Relaxed structures: Zr2N2O

In Zr2N2O, every Zr atom was replaced by Ti or Hf. Each began in the structure of Zr2N2O, and the atoms and the lattice relaxed within its symmetry.

Zr2N2O (I4/mmm), relaxed in r2SCAN (our DFT code):
{"group": "I4/mmm", "cell": {"a": 4.013, "c": 11.052}, "sites": [["N", "4d", 0, 0.5, 0.25], ["O", "2a", 0, 0, 0], ["Zr", "4e", 0, 0, 0.1776]]}

Zr2N2O (I4/mmm), relaxed in LDA (GPAW):
{"group": "I4/mmm", "cell": {"a": 3.95, "c": 10.881}, "sites": [["N", "4d", 0, 0.5, 0.25], ["O", "2a", 0, 0, 0], ["Zr", "4e", 0, 0, 0.1775]]}

Ti2N2O (I4/mmm), relaxed in r2SCAN (our DFT code):
{"group": "I4/mmm", "cell": {"a": 3.765, "c": 9.936}, "sites": [["N", "4d", 0, 0.5, 0.25], ["O", "2a", 0, 0, 0], ["Ti", "4e", 0, 0, 0.1818]]}

Ti2N2O (I4/mmm), relaxed in LDA (GPAW):
{"group": "I4/mmm", "cell": {"a": 3.733, "c": 9.803}, "sites": [["N", "4d", 0, 0.5, 0.25], ["O", "2a", 0, 0, 0], ["Ti", "4e", 0, 0, 0.1828]]}

Ti2N2O (I4/mmm), relaxed in HSE06 (our DFT code):
{"group": "I4/mmm", "cell": {"a": 3.749, "c": 9.906}, "sites": [["N", "4d", 0, 0.5, 0.25], ["O", "2a", 0, 0, 0], ["Ti", "4e", 0, 0, 0.1815]]}

Hf2N2O (I4/mmm), relaxed in LDA (GPAW):
{"group": "I4/mmm", "cell": {"a": 3.946, "c": 10.768}, "sites": [["Hf", "4e", 0, 0, 0.1791], ["N", "4d", 0, 0.5, 0.25], ["O", "2a", 0, 0, 0]]}

Ti2N2O (I4/mmm), held on the lattice of Zr2N2O, relaxed in r2SCAN (our DFT code):
{"group": "I4/mmm", "cell": {"a": 4.013, "c": 11.052}, "sites": [["N", "4d", 0, 0.5, 0.25], ["O", "2a", 0, 0, 0], ["Ti", "4e", 0, 0, 0.1769]]}

Ti2N2O (I4/mmm), held on the lattice of Zr2N2O, relaxed in PBEsol (VASP):
{"group": "I4/mmm", "cell": {"a": 3.991, "c": 11.023}, "sites": [["N", "4d", 0, 0.5, 0.25], ["O", "2a", 0, 0, 0], ["Ti", "4e", 0, 0, 0.1772]]}

Ti2N2O (I4/mmm), held on the lattice of Zr2N2O, relaxed in LDA (GPAW):
{"group": "I4/mmm", "cell": {"a": 3.949, "c": 10.882}, "sites": [["N", "4d", 0, 0.5, 0.25], ["O", "2a", 0, 0, 0], ["Ti", "4e", 0, 0, 0.1776]]}

Ti2N2O (I4/mmm), held on the lattice of Zr2N2O, relaxed in HSE06 (our DFT code):
{"group": "I4/mmm", "cell": {"a": 3.999, "c": 11.013}, "sites": [["N", "4d", 0, 0.5, 0.25], ["O", "2a", 0, 0, 0], ["Ti", "4e", 0, 0, 0.1767]]}
